Relaxed structures: CoCuAl3

One point defect at a time was put into CoCuAl3: Al vacancy (next to 3 Co); Al vacancy (next to 9 Al and 3 Cu); Co vacancy. The perfect cell has 35 atoms. Its lattice was held, and the atoms relaxed.

A neutral Al vacancy (next to 3 Co) in CoCuAl3 (R3m), 35-atom cell, spin-polarized, relaxed in PBEsol:
{"group": "R3", "cell": {"a": 7.249, "c": 31.378}, "sites": [["Al", "3a", 0, 0, 0.1732], ["Al", "3a", 0, 0, 0.7647], ["Al", "9b", 0.047, 0.2373, 0.4305], ["Al", "9b", 0.0478, 0.2396, 0.8396], ["Al", "9b", 0.0513, 0.2428, 0.2488], ["Al", "9b", 0.1424, 0.7119, 0.7641], ["Al", "9b", 0.1447, 0.7248, 0.5807], ["Al", "9b", 0.1457, 0.7134, 0.1724], ["Co", "3a", 0, 0, 0.9716], ["Co", "9b", 0.0427, 0.2134, 0.6388], ["Co", "9b", 0.1286, 0.7116, 0.9716], ["Cu", "3a", 0, 0, 0.3654], ["Cu", "9b", 0.04, 0.2389, 0.033], ["Cu", "9b", 0.1396, 0.7149, 0.3684]]}

A neutral Al vacancy (next to 3 Co) in CoCuAl3 (R3m), 35-atom cell, spin-polarized, relaxed in r2SCAN (doubtful):
{"group": "R3", "cell": {"a": 7.296, "c": 31.43}, "sites": [["Al", "3a", 0, 0, 0.1721], ["Al", "3a", 0, 0, 0.7653], ["Al", "9b", 0.047, 0.2389, 0.8389], ["Al", "9b", 0.0473, 0.2377, 0.4313], ["Al", "9b", 0.0538, 0.2448, 0.2456], ["Al", "9b", 0.1422, 0.7193, 0.5789], ["Al", "9b", 0.1427, 0.7138, 0.7655], ["Al", "9b", 0.1462, 0.7128, 0.1719], ["Co", "3a", 0, 0, 0.9722], ["Co", "9b", 0.0477, 0.2351, 0.6398], ["Co", "9b", 0.1398, 0.7114, 0.9715], ["Cu", "3a", 0, 0, 0.3674], ["Cu", "9b", 0.0498, 0.2386, 0.0351], ["Cu", "9b", 0.1409, 0.7143, 0.3688]]}

A neutral Al vacancy (next to 9 Al and 3 Cu) in CoCuAl3 (R3m), 35-atom cell, spin-polarized, relaxed in PBEsol:
{"group": "R3", "cell": {"a": 7.249, "c": 31.378}, "sites": [["Al", "3a", 0, 0, 0.172], ["Al", "3a", 0, 0, 0.5795], ["Al", "9b", 0.045, 0.2366, 0.2482], ["Al", "9b", 0.0464, 0.234, 0.8388], ["Al", "9b", 0.0559, 0.2456, 0.4305], ["Al", "9b", 0.1414, 0.7145, 0.1716], ["Al", "9b", 0.1423, 0.7196, 0.7637], ["Al", "9b", 0.1435, 0.7156, 0.5819], ["Co", "3a", 0, 0, 0.9729], ["Co", "9b", 0.0422, 0.2274, 0.6387], ["Co", "9b", 0.1398, 0.7117, 0.9727], ["Cu", "3a", 0, 0, 0.3676], ["Cu", "9b", 0.0395, 0.2402, 0.034], ["Cu", "9b", 0.1447, 0.711, 0.3679]]}

A neutral Al vacancy (next to 9 Al and 3 Cu) in CoCuAl3 (R3m), 35-atom cell, spin-polarized, relaxed in r2SCAN (doubtful):
{"group": "R3", "cell": {"a": 7.296, "c": 31.43}, "sites": [["Al", "3a", 0, 0, 0.1715], ["Al", "3a", 0, 0, 0.5781], ["Al", "9b", 0.0461, 0.2375, 0.2454], ["Al", "9b", 0.0462, 0.2329, 0.8383], ["Al", "9b", 0.0542, 0.2443, 0.4319], ["Al", "9b", 0.1416, 0.7143, 0.1713], ["Al", "9b", 0.1418, 0.7191, 0.7651], ["Al", "9b", 0.1434, 0.7146, 0.5794], ["Co", "3a", 0, 0, 0.9738], ["Co", "9b", 0.045, 0.2337, 0.6391], ["Co", "9b", 0.1428, 0.7145, 0.9729], ["Cu", "3a", 0, 0, 0.369], ["Cu", "9b", 0.0382, 0.2394, 0.0358], ["Cu", "9b", 0.1438, 0.713, 0.3689]]}

A neutral Co vacancy in CoCuAl3 (R3m), 35-atom cell, spin-polarized, relaxed in PBEsol:
{"group": "R3", "cell": {"a": 7.249, "c": 31.378}, "sites": [["Al", "3a", 0, 0, 0.2914], ["Al", "3a", 0, 0, 0.477], ["Al", "3a", 0, 0, 0.8857], ["Al", "9b", 0.0409, 0.2375, 0.9608], ["Al", "9b", 0.0471, 0.2353, 0.5541], ["Al", "9b", 0.0481, 0.2413, 0.1451], ["Al", "9b", 0.1388, 0.7121, 0.8864], ["Al", "9b", 0.145, 0.7133, 0.4769], ["Al", "9b", 0.1456, 0.7138, 0.303], ["Co", "9b", 0.0202, 0.2078, 0.3525], ["Co", "9b", 0.1547, 0.6963, 0.6871], ["Cu", "3a", 0, 0, 0.0846], ["Cu", "9b", 0.045, 0.2386, 0.7443], ["Cu", "9b", 0.1293, 0.7022, 0.0813]]}

A neutral Co vacancy in CoCuAl3 (R3m), 35-atom cell, spin-polarized, relaxed in r2SCAN (doubtful):
{"group": "R3", "cell": {"a": 7.296, "c": 31.43}, "sites": [["Al", "3a", 0, 0, 0.2915], ["Al", "3a", 0, 0, 0.4788], ["Al", "3a", 0, 0, 0.8857], ["Al", "9b", 0.0451, 0.2373, 0.9589], ["Al", "9b", 0.0475, 0.237, 0.553], ["Al", "9b", 0.0481, 0.24, 0.1463], ["Al", "9b", 0.1404, 0.7123, 0.8863], ["Al", "9b", 0.1437, 0.7136, 0.4788], ["Al", "9b", 0.1473, 0.7151, 0.2969], ["Co", "9b", 0.0291, 0.2217, 0.3536], ["Co", "9b", 0.1522, 0.7091, 0.6867], ["Cu", "3a", 0, 0, 0.0846], ["Cu", "9b", 0.0462, 0.2378, 0.7477], ["Cu", "9b", 0.1332, 0.7063, 0.0827]]}
